Magnetic moments of MgHgCrF6 (P42nm)

The starting structure is that of LiZnRhF6 (P42nm), with Rh replaced by Cr, Li replaced by Mg, and Zn replaced by Hg.

VASP relaxed the atoms and the lattice in PBE+U, with PBE PAW potentials (F, Mg, Cr_pv, Hg), a 520 eV cutoff, Gaussian smearing of 0.05 eV, U = 3.7 eV on Cr d and 5×5×2 k-points along the computed cell's own vectors. r2SCAN was run once at that geometry, with no U, from the same starting spins. Its potential for Cr has the 3p shell in the core. The spins are collinear and spin–orbit coupling is left out, so no moment has an orbital part. An atom's moment is the part within a sphere round it, so the atoms' moments needn't add up to the cell's. In a test, such moments on V to Ni lay typically 0.2 to 0.4 μB from measured ordered moments. In a test, a search of spin orders like the one below ended with antiparallel spins for three in four known antiferromagnets, and with parallel ones for seven in eight ferromagnets.

Computing times, on virtual CPUs of a shared Intel Xeon server
Method | k-points | Work | Runs | Total CPU time
PBE+U (VASP) | 5×5×2 | 1 cell of 18 atoms, relaxed | 3 | 33 min
r2SCAN (VASP) | 5×5×2 | 1 cell of 18 atoms, fixed geometry | 1 | 62 min
A total includes any relaxation, mostly from another method's geometry, and further runs for band edges, spin states, other properties or references, whose cells and meshes can differ.

The PBE+U formation energy is against the pure elements, each relaxed by the same method but with no U on Cr. It includes the fitted corrections of Wang et al. (2021) that the Materials Project uses: −0.462 eV for each F and −1.999 eV for each Cr. In a test on known compounds, such values lay typically 0.05 eV per atom from measured enthalpies, and over 0.18 in one case of ten. It doesn't show whether the crystal is stable against other compounds.

The crystal is tetragonal, P42nm (No. 102), with a = 4.931 Å, c = 10.317 Å. These and the sites are of the conventional cell, and the computed one has 18 atoms.

Element | Site | Position | Spin moment in PBE+U (μB) | Spin moment in r2SCAN (μB)
F | 4c | 0.2170, 0.7830, 0.4887 | 0.01 | 0.02
F | 4c | 0.1786, 0.8214, 0.1568 | 0.01 | 0.01
F | 4c | 0.2931, 0.2931, 0.3534 | 0.00 | 0.00
Mg | 2a | 0, 0, 0.9987 | 0.00 | 0.00
Cr | 2a | 0, 0, 0.3377 | 3.76 | 3.69
Hg | 2a | 0, 0, 0.6658 | 0.02 | 0.05

Net spin moment of the 18-atom cell: PBE+U gives 8.00 μB, r2SCAN gives 7.96 μB
Formation energy: PBE+U gives −2.758 eV/atom
Volume: PBE+U gives 13.94 Å³ per atom

In PBE+U the state given has parallel spins, and a gap at the computed k-points. Its spins started with sizes of 4 μB on Cr. The crystal was first relaxed from a start with parallel spins, and one other pattern of signs was then tried at that geometry. The first state is the one given. The other had antiparallel spins that cancel, and lay within 1 meV per atom of Cr of it, above or below. So small a difference leaves the true order open. The relaxation kept the symmetry of the atoms and their starting spins. Any distortions of under 0.02 Å were then averaged out.